Orthorhombic LaScPt2 from first principles

This crystal was built from LaYPt2 (Amm2) by replacing Y by Sc.

r2SCAN: meta-GGA DFT, gave the structure
HSE06: hybrid DFT, relaxed for itself
PBEsol: plane-wave DFT, relaxed for itself
PET-MAD-S 1.6: machine-learned potential, relaxed for itself

Computing times, on virtual CPUs of a shared AMD EPYC server
Method | k-points | One run
r2SCAN | 9×11×11 | 77 s on 1 CPU
PBEsol | 9×11×11 | 42 s on 2 CPUs
r2SCAN+SOC | 9×11×11 | 1.9 min on 2 CPUs
HSE06 | 7×9×9 | 59 s on 6 CPUs
HISS | 7×9×9 | 66 s on 6 CPUs
PET-MAD-S 1.6 | n/a | under 1 s on 1 CPU
One run is the wall time to compute the 4-atom cell from scratch, at fixed geometry with those k-points, plus any analysis of its bands, orbitals and charges, which differs between methods.

HSE06 tends to make a metal's bands too wide and its moments too large, so a GGA is often nearer to measurement. The density of states is a broadened average over interpolated bands, and can be 20% or more from the value at the Fermi level itself.

The crystal is orthorhombic (Amm2). Its primitive cell in extended XYZ format, in Å:
4
Lattice="-4.4861 0 0 0 1.8665 -5.2551 0 -1.8665 -5.2551" pbc="T T T"
Sc -2.243 0 -7.651
La 0 0 -0.034
Pt 0 0 -2.848
Pt -2.243 0 -4.684

Formation energy (eV/atom): r2SCAN gives −1.207, HSE06 gives −1.244, PBEsol gives −1.064, PET-MAD-S 1.6 gives −1.218
Volume per atom (Å³): r2SCAN gives 22.00, HSE06 gives 21.98, PBEsol gives 21.31, PET-MAD-S 1.6 gives 21.91
Bulk modulus (GPa): HSE06 gives 102, PBEsol gives 108, PET-MAD-S 1.6 gives 96
Density of states at E_F (states/eV per atom): r2SCAN gives 0.66, HSE06 gives 0.50, PBEsol gives 0.67
Shear modulus (GPa): HSE06 gives 32, PBEsol gives 32, PET-MAD-S 1.6 gives 26
Debye temperature from elasticity (K): HSE06 gives 207, PBEsol gives 204, PET-MAD-S 1.6 gives 187
Highest phonon at Γ (cm⁻¹): r2SCAN gives 177, HSE06 gives 180, PBEsol gives 180, PET-MAD-S 1.6 gives 176

It has no band gap in r2SCAN, and the states at the Fermi level are mainly Sc d and La d. It has none in HSE06 or HISS either.

At 0 K, r2SCAN finds no imaginary vibration at the zone centre.